Computed properties of Ti2Nb2CoAl7 (Imm2)

This crystal was modelled from Ti2Ta2CoAl7 (Imm2; itself made from TiAl2 by substitution) by replacing Ta by Nb.

Structure relaxed by r2SCAN in the program VASP. Relaxed separately: PBEsol (VASP) and the machine-learned potential SevenNet-l3i5.

Computing times, on virtual CPUs of a shared Intel Xeon server
Method | k-points | One run
r2SCAN (VASP) | 8×8×8 | not given
PBEsol (VASP) | 8×8×8 | not given
MS0 (VASP) | 8×8×8 | not given
SevenNet-l3i5 | n/a | under 1 s on 1 CPU
PBEsol+DMFT (w2dynamics) | 10×10×10 | 16 min on 16 CPUs
One run is the wall time to compute the 12-atom cell from scratch, at fixed geometry with those k-points, plus any analysis of its bands, orbitals and charges, which differs between methods. DMFT's k-points and times are for primitive cells, which can have fewer atoms, and one run covers its bands and all the iterations of its loop.

r2SCAN tends to overstate a metal's moments. The density of states is a broadened average over interpolated bands, and can be 20% or more from the value at the Fermi level itself. The spins were started parallel, and another order may lie lower.

The crystal is orthorhombic, Imm2 (No. 44), with a = 3.917 Å, b = 3.928 Å, c = 23.987 Å. Its sites are Al 2a (0, 0, 0.4219), 2a (0, 0, 0.2499), 2a (0, 0, 0.7500), 2b (0, 1/2, 0.3397), 2b (0, 1/2, 0.1604), 2b (0, 1/2, 0.0004), 2a (0, 0, 0.5780); Ti 2a (0, 0, 0.9244), 2a (0, 0, 0.0764); Co 2b (0, 1/2, 0.4989); Nb 2b (1/2, 0, 0.1703), 2b (1/2, 0, 0.3298).

Property | r2SCAN | PBEsol | SevenNet-l3i5
Formation energy (eV/atom) | −0.414 | −0.372 | −0.434
Spin moment per atom (μB) | 0.13 | 0.05 | n/a
Volume per atom (Å³) | 15.38 | 15.13 | 15.42
Bulk modulus (GPa) | n/a | n/a | 130
Density of states within 0.4 eV of E_F (states/eV per atom) | 0.51 | 0.62 | n/a

It has no band gap in r2SCAN, and the states at the Fermi level are mainly Ti d, Nb d and Co d. Dynamical mean-field theory (PBEsol+DMFT in w2dynamics; U = 7.3 eV and J = 0.88 eV on Co d; U = 3 eV and J = 0.48 eV on Nb d; U = 3.7 eV and J = 0.57 eV on Ti d) describes the paramagnet at 600 K. Such results depend on U and J. The paramagnet is a Fermi liquid. It has a mass enhancement of 1.4 and no large unscreened d moment.

At 0 K, SevenNet-l3i5 finds no imaginary vibration in a supercell of 48 atoms.